Computed properties of AcCoTeO6 (P312)

The starting structure is a calculated one from the Alexandria database (agm005078441).

The geometry is from r2SCAN (VASP, 520 eV cutoff) under symmetry constraints. Single-point runs followed with the hybrid HSE06 (VASP) and LDA+SOC (VASP). Values from PBEsol (VASP) follow a separate relaxation.

Computing times, on virtual CPUs of a shared Intel Xeon server
Method | k-points | One run
r2SCAN (VASP) | 7×7×6 | 4.7 min on 2 CPUs
PBEsol (VASP) | 7×7×6 | 2 min on 1 CPU
LDA+SOC (VASP) | 7×7×6 | 3.8 min on 4 CPUs
r2SCAN+rVV10 (VASP) | 7×7×6 | 6.1 min on 2 CPUs
TASK (VASP) | 7×7×6 | 7.3 min on 1 CPU
DD-RSH-CAM (VASP) | 4×4×3 | 7.4 min on 8 CPUs
HSE06 (VASP) | 6×6×6 | 10 min on 16 CPUs
One run is the wall time to compute the 9-atom cell from scratch, at fixed geometry with those k-points, plus any analysis of its bands, orbitals and charges, which differs between methods. HSE06 (VASP) takes its exact exchange from every second k-point along each axis. One run of DD-RSH-CAM (VASP) leaves out the run for its permittivity.

The properties listed below are for a state with no moment on Co.

Band gap (eV): r2SCAN gives 2.19, HSE06 gives 4.40, PBEsol gives 1.29, LDA+SOC gives 1.14
Formation energy (eV/atom): r2SCAN gives −2.097, PBEsol gives −1.920
Volume per atom (Å³): r2SCAN gives 13.51, PBEsol gives 13.38
Bulk modulus (GPa): r2SCAN gives 149, PBEsol gives 147
Shear modulus (GPa): r2SCAN gives 59, PBEsol gives 56
Debye temperature from elasticity (K): r2SCAN gives 409, PBEsol gives 397
Highest TO phonon at Γ (cm⁻¹): PBEsol gives 685

In r2SCAN the gap is nearly direct; the valence edge is mainly Co d and O p; the conduction edge is mainly Co d. The machine-learned potential CHGNet 0.3.0 disagrees on the shear modulus, giving 27 GPa. The hybrid DD-RSH-CAM in the program VASP disagrees on the band gap, giving 6.42 eV.

At 0 K, PBEsol finds no imaginary vibration at the zone centre.

The crystal is trigonal, P312 (No. 149), with a = 5.082 Å, c = 5.434 Å. Its sites are O 6l (0.3317, 0.2883, 0.199); Co 1a (0, 0, 0); Te 1e (2/3, 1/3, 0); Ac 1d (1/3, 2/3, 1/2). Ac has 6 O at 2.52 Å; Co has 6 O at 1.92 Å; Te has 6 O at 1.93 Å.